Relaxed structures: Al3P2As

In Al3P2As, one Al atom in 24 (site 4 of 4) was replaced by Si or Pb. All runs used one cell of 48 atoms, in which the atoms and the lattice relaxed.

Al3P2As (P-4m2), relaxed in HISS:
{"group": "P-4m2", "cell": {"a": 3.905, "c": 16.574}, "sites": [["Al", "1a", 0, 0, 0], ["Al", "1c", 0.5, 0.5, 0.5], ["Al", "2e", 0, 0, 0.3257], ["Al", "2f", 0.5, 0.5, 0.1627], ["As", "2g", 0, 0.5, 0.5872], ["P", "2g", 0, 0.5, 0.2442], ["P", "2g", 0, 0.5, 0.9186]]}

Al3P2As (P-4m2), relaxed in HSE06:
{"group": "P-4m2", "cell": {"a": 3.92, "c": 16.629}, "sites": [["Al", "1a", 0, 0, 0], ["Al", "1c", 0.5, 0.5, 0.5], ["Al", "2e", 0, 0, 0.3254], ["Al", "2f", 0.5, 0.5, 0.1626], ["As", "2g", 0, 0.5, 0.5873], ["P", "2g", 0, 0.5, 0.244], ["P", "2g", 0, 0.5, 0.9187]]}

Si substituting for Al (site 4 of 4) in Al3P2As (P-4m2), 1 in 24, relaxed in r2SCAN:
{"group": "I-4m2", "cell": {"a": 7.834, "c": 33.137}, "sites": [["Al", "2d", 0, 0.5, 0.75], ["Al", "4e", 0, 0, 0.0814], ["Al", "4e", 0, 0, 0.2515], ["Al", "4e", 0, 0, 0.4188], ["Al", "4f", 0, 0.5, 0.0811], ["Al", "4f", 0, 0.5, 0.5821], ["Al", "8g", 0.2499, 0.2499, 0], ["Al", "16j", 0.2479, 0.2491, 0.3372], ["As", "8i", 0, 0.2512, 0.7063], ["As", "8i", 0, 0.2532, 0.2077], ["P", "8i", 0, 0.2478, 0.877], ["P", "8i", 0, 0.2497, 0.0407], ["P", "8i", 0, 0.2504, 0.378], ["P", "8i", 0, 0.2508, 0.5409], ["Si", "2c", 0, 0.5, 0.25]]}

Si substituting for Al (site 4 of 4) in Al3P2As (P-4m2), 1 in 24, relaxed in PBEsol:
{"group": "I-4m2", "cell": {"a": 7.826, "c": 33.072}, "sites": [["Al", "2d", 0, 0.5, 0.75], ["Al", "4e", 0, 0, 0.0812], ["Al", "4e", 0, 0, 0.2516], ["Al", "4e", 0, 0, 0.419], ["Al", "4f", 0, 0.5, 0.0809], ["Al", "4f", 0, 0.5, 0.5821], ["Al", "8g", 0.25, 0.25, 0], ["Al", "16j", 0.2476, 0.2493, 0.3374], ["As", "8i", 0, 0.2514, 0.7062], ["As", "8i", 0, 0.2534, 0.2076], ["P", "8i", 0, 0.2474, 0.8771], ["P", "8i", 0, 0.2496, 0.0406], ["P", "8i", 0, 0.2504, 0.3782], ["P", "8i", 0, 0.251, 0.5409], ["Si", "2c", 0, 0.5, 0.25]]}

Si substituting for Al (site 4 of 4) in Al3P2As (P-4m2), 1 in 24, relaxed in HSE06:
{"group": "I-4m2", "cell": {"a": 7.833, "c": 33.135}, "sites": [["Al", "2d", 0, 0.5, 0.75], ["Al", "4e", 0, 0, 0.0813], ["Al", "4e", 0, 0, 0.2515], ["Al", "4e", 0, 0, 0.4187], ["Al", "4f", 0, 0.5, 0.0811], ["Al", "4f", 0, 0.5, 0.582], ["Al", "8g", 0.2499, 0.2499, 0.5], ["Al", "16j", 0.2482, 0.2495, 0.3372], ["As", "8i", 0, 0.2513, 0.7062], ["As", "8i", 0, 0.2528, 0.2078], ["P", "8i", 0, 0.2477, 0.8771], ["P", "8i", 0, 0.2499, 0.0407], ["P", "8i", 0, 0.2505, 0.541], ["P", "8i", 0, 0.2505, 0.3779], ["Si", "2c", 0, 0.5, 0.25]]}

Pb substituting for Al (site 4 of 4) in Al3P2As (P-4m2), 1 in 24, spin-polarized, relaxed in r2SCAN:
{"group": "I-4m2", "cell": {"a": 7.881, "c": 33.466}, "sites": [["Al", "2d", 0, 0.5, 0.75], ["Al", "4e", 0, 0, 0.0808], ["Al", "4e", 0, 0, 0.2506], ["Al", "4e", 0, 0, 0.4191], ["Al", "4f", 0, 0.5, 0.0811], ["Al", "4f", 0, 0.5, 0.5789], ["Al", "8g", 0.2499, 0.2499, 0.5], ["Al", "16j", 0.2455, 0.2539, 0.661], ["As", "8i", 0, 0.223, 0.2012], ["As", "8i", 0, 0.2505, 0.7062], ["P", "8i", 0, 0.2483, 0.5399], ["P", "8i", 0, 0.2494, 0.3783], ["P", "8i", 0, 0.2502, 0.0405], ["P", "8i", 0, 0.255, 0.8803], ["Pb", "2c", 0, 0.5, 0.25]]}

Pb substituting for Al (site 4 of 4) in Al3P2As (P-4m2), 1 in 24, spin-polarized, relaxed in PBEsol:
{"group": "I-4m2", "cell": {"a": 7.872, "c": 33.362}, "sites": [["Al", "2d", 0, 0.5, 0.75], ["Al", "4e", 0, 0, 0.0807], ["Al", "4e", 0, 0, 0.2511], ["Al", "4e", 0, 0, 0.4192], ["Al", "4f", 0, 0.5, 0.0809], ["Al", "4f", 0, 0.5, 0.5787], ["Al", "8g", 0.2499, 0.2499, 0.5], ["Al", "16j", 0.2455, 0.2538, 0.6607], ["As", "8i", 0, 0.2227, 0.2014], ["As", "8i", 0, 0.251, 0.706], ["P", "8i", 0, 0.248, 0.5399], ["P", "8i", 0, 0.2497, 0.3784], ["P", "8i", 0, 0.2503, 0.0404], ["P", "8i", 0, 0.2546, 0.8804], ["Pb", "2c", 0, 0.5, 0.25]]}

Pb substituting for Al (site 4 of 4) in Al3P2As (P-4m2), 1 in 24, spin-polarized, relaxed in HISS:
{"group": "I-4m2", "cell": {"a": 7.845, "c": 33.346}, "sites": [["Al", "2d", 0, 0.5, 0.75], ["Al", "4e", 0, 0, 0.0807], ["Al", "4e", 0, 0, 0.2509], ["Al", "4e", 0, 0, 0.4191], ["Al", "4f", 0, 0.5, 0.081], ["Al", "4f", 0, 0.5, 0.579], ["Al", "8g", 0.2499, 0.2499, 0.5], ["Al", "16j", 0.2457, 0.2537, 0.661], ["As", "8i", 0, 0.2244, 0.2017], ["As", "8i", 0, 0.2509, 0.7061], ["P", "8i", 0, 0.2484, 0.54], ["P", "8i", 0, 0.2496, 0.3782], ["P", "8i", 0, 0.2503, 0.0405], ["P", "8i", 0, 0.2544, 0.8801], ["Pb", "2c", 0, 0.5, 0.25]]}

Pb substituting for Al (site 4 of 4) in Al3P2As (P-4m2), 1 in 24, spin-polarized, relaxed in HSE06:
{"group": "I-4m2", "cell": {"a": 7.876, "c": 33.46}, "sites": [["Al", "2d", 0, 0.5, 0.75], ["Al", "4e", 0, 0, 0.0807], ["Al", "4e", 0, 0, 0.2509], ["Al", "4e", 0, 0, 0.4192], ["Al", "4f", 0, 0.5, 0.081], ["Al", "4f", 0, 0.5, 0.5788], ["Al", "8g", 0.2499, 0.2499, 0.5], ["Al", "16j", 0.2456, 0.2539, 0.6608], ["As", "8i", 0, 0.2235, 0.2014], ["As", "8i", 0, 0.2508, 0.706], ["P", "8i", 0, 0.2482, 0.5399], ["P", "8i", 0, 0.2496, 0.3783], ["P", "8i", 0, 0.2503, 0.0404], ["P", "8i", 0, 0.2547, 0.8804], ["Pb", "2c", 0, 0.5, 0.25]]}
